Relaxed structures: CoSe

In CoSe at 2 GPa, every Se atom was replaced by S or Te. Each began in the structure of CoSe, and the atoms and the lattice relaxed at 2 GPa within its symmetry.

CoS (P63/mmc), at 2 GPa, relaxed in PBEsol (GPAW):
{"group": "P6_3/mmc", "cell": {"a": 3.299, "c": 5.025}, "sites": [["Co", "2a", 0, 0, 0], ["S", "2c", "1/3", "2/3", 0.25]]}

CoTe (P63/mmc), at 2 GPa, relaxed in PBEsol (GPAW):
{"group": "P6_3/mmc", "cell": {"a": 3.829, "c": 5.175}, "sites": [["Co", "2a", 0, 0, 0], ["Te", "2c", "1/3", "2/3", 0.25]]}
